Relaxed structures: GaAl4PAs4

In GaAl4PAs4, one As atom in 16 (site 2 of 4) was replaced by Ge or Se. All runs used one cell of 40 atoms, in which the atoms and the lattice relaxed.

Ge substituting for As (site 2 of 4) in GaAl4PAs4 (R3m), 1 in 16, spin-polarized, relaxed in PBE:
{"group": "R3m", "cell": {"a": 8.029, "c": 49.495}, "sites": [["Al", "3a", 0, 0, 0.1019], ["Al", "3a", 0, 0, 0.301], ["Al", "3a", 0, 0, 0.4975], ["Al", "3a", 0, 0, 0.7006], ["Al", "9b", 0.0007, 0.5003, 0.4982], ["Al", "9b", 0.0016, 0.5008, 0.7011], ["Al", "9b", 0.1669, 0.3339, 0.6335], ["Al", "9b", 0.1669, 0.3339, 0.4346], ["As", "3a", 0, 0, 0.0519], ["As", "3a", 0, 0, 0.6504], ["As", "3a", 0, 0, 0.8489], ["As", "9b", 0.0015, 0.5008, 0.2498], ["As", "9b", 0.0016, 0.5008, 0.6511], ["As", "9b", 0.1669, 0.3337, 0.3845], ["As", "9b", 0.1674, 0.3348, 0.1817], ["Ga", "3a", 0, 0, 0.8992], ["Ga", "9b", 0.0049, 0.5025, 0.8984], ["Ge", "3a", 0, 0, 0.2511], ["P", "3a", 0, 0, 0.4493], ["P", "9b", 0.0007, 0.5003, 0.4499]]}

Se substituting for As (site 2 of 4) in GaAl4PAs4 (R3m), 1 in 16, relaxed in PBE:
{"group": "R3m", "cell": {"a": 8.065, "c": 49.09}, "sites": [["Al", "3a", 0, 0, 0.2985], ["Al", "3a", 0, 0, 0.5018], ["Al", "3a", 0, 0, 0.6989], ["Al", "3a", 0, 0, 0.8984], ["Al", "9b", 0.0009, 0.5004, 0.2987], ["Al", "9b", 0.1669, 0.3337, 0.2315], ["Al", "9b", 0.1672, 0.3344, 0.8354], ["Al", "9b", 0.1673, 0.3345, 0.0326], ["As", "3a", 0, 0, 0.1518], ["As", "3a", 0, 0, 0.3492], ["As", "3a", 0, 0, 0.949], ["As", "9b", 0.0035, 0.5018, 0.7498], ["As", "9b", 0.1667, 0.3334, 0.6829], ["As", "9b", 0.1668, 0.3336, 0.282], ["As", "9b", 0.1673, 0.3346, 0.4851], ["Ga", "3a", 0, 0, 0.1015], ["Ga", "9b", 0.0165, 0.5083, 0.1017], ["P", "3a", 0, 0, 0.5502], ["P", "9b", 0.0004, 0.5002, 0.5505], ["Se", "3a", 0, 0, 0.7504]]}
